Crystal record: V2RhSbO6 (P1)

The starting structure is that of InSbNi2O6 (R3), with Ni replaced by V, and In replaced by Rh.

Method
VASP relaxed the atoms and the lattice in PBE+U, with PBE PAW potentials (O, V_pv, Rh_pv, Sb), a 520 eV cutoff, Gaussian smearing of 0.05 eV, U = 3.25 eV on V d and 4×4×3 k-points along the computed cell's own vectors. r2SCAN was run once at that geometry, with no U, from the same starting spins. The spins are collinear and spin–orbit coupling is left out, so no moment has an orbital part. An atom's moment is the part within a sphere round it, so the atoms' moments needn't add up to the cell's. In a test, such moments on V to Ni lay typically 0.2 to 0.4 μB from measured ordered moments. In a test, a search of spin orders like the one below ended with antiparallel spins for three in four known antiferromagnets, and with parallel ones for seven in eight ferromagnets.

Computing times, on virtual CPUs of a shared Intel Xeon server
Method | k-points | Work | Runs | Total CPU time
PBE+U (VASP) | 4×4×3 | 1 cell of 20 atoms, relaxed | 18 | 12 h
r2SCAN (VASP) | 4×4×3 | 1 cell of 20 atoms, fixed geometry | 1 | 96 min
A total includes any relaxation, mostly from another method's geometry, and further runs for band edges, spin states, other properties or references, whose cells and meshes can differ.

The relaxed crystal lies within 0.1 Å of the higher symmetry R3. In a test of crystals so near a higher symmetry, about one in twenty had stopped over 1 meV per atom short of its minimum. The PBE+U formation energy is against the pure elements, each relaxed by the same method but with no U on V. It includes the fitted corrections of Wang et al. (2021) that the Materials Project uses: −0.687 eV for each O and −1.700 eV for each V. In a test on known compounds, such values lay typically 0.05 eV per atom from measured enthalpies, and over 0.18 in one case of ten. It doesn't show whether the crystal is stable against other compounds.

Results
Net spin moment of the 20-atom cell: PBE+U gives 0.00 μB, r2SCAN gives 0.00 μB
Formation energy: PBE+U gives −1.862 eV/atom
Volume: PBE+U gives 11.80 Å³ per atom

In PBE+U the state given has antiparallel spins that cancel, and a gap at the computed k-points. Its spins started with sizes of 3 μB on V. The cell was doubled to hold this order. The crystal was first relaxed from a start with parallel spins, and two other patterns of signs were then tried at that geometry. The lower lay 132 meV per atom of V below the first state, so it was relaxed in its turn and is the one given. The first had parallel spins, with a net moment of 8.00 μB for this cell. An order that wasn't tried may lie lower. The relaxation kept the symmetry of the atoms and their starting spins. Any distortions of under 0.02 Å were then averaged out. The crystal started in the space group R3 and ended in P1. That change may belong to this one state at 0 K, and need not be seen in a sample.

Structure
The crystal is triclinic, P1 (No. 1), with a = 5.342 Å, b = 5.640 Å, c = 7.852 Å, α = 86.0°, β = 89.8°, γ = 89.9°. These and the sites are of the conventional cell, and the computed one has 20 atoms.

Element | Site | Position | Spin moment in PBE+U (μB) | Spin moment in r2SCAN (μB)
O | 1a | 0.6840, 0.1743, 0.5278 | 0.04 | 0.06
O | 1a | 0.1076, 0.9602, 0.7494 | 0.00 | 0.00
O | 1a | 0.2130, 0.2814, 0.4272 | 0.02 | 0.02
O | 1a | 0.3133, 0.8052, 0.4175 | 0.02 | 0.02
O | 1a | 0.8578, 0.9694, 0.2459 | −0.01 | −0.02
O | 1a | 0.8352, 0.6612, 0.5550 | 0.02 | 0.02
V | 1a | 0.9969, 0.0108, 0.0060 | 1.88 | 1.81
V | 1a | 0.9994, 0.9925, 0.4973 | −1.90 | −1.88
Rh | 1a | 0.9991, 0.6158, 0.8086 | −0.01 | 0.00
Sb | 1a | 0.9957, 0.5780, 0.2894 | 0.00 | 0.01
O | 1a | 0.1809, 0.6722, 0.0297 | −0.03 | −0.05
O | 1a | 0.6093, 0.4604, 0.2487 | 0.00 | 0.00
O | 1a | 0.7110, 0.7805, 0.9282 | −0.02 | −0.03
O | 1a | 0.8118, 0.3044, 0.9167 | −0.02 | −0.02
O | 1a | 0.3567, 0.4683, 0.7463 | 0.01 | 0.02
O | 1a | 0.3358, 0.1601, 0.0530 | −0.02 | −0.02
V | 1a | 0.4986, 0.5116, 0.5058 | −1.88 | −1.82
V | 1a | 0.4987, 0.4928, 0.9971 | 1.90 | 1.88
Rh | 1a | 0.5012, 0.1161, 0.3081 | 0.01 | −0.01
Sb | 1a | 0.4940, 0.0792, 0.7896 | 0.00 | −0.01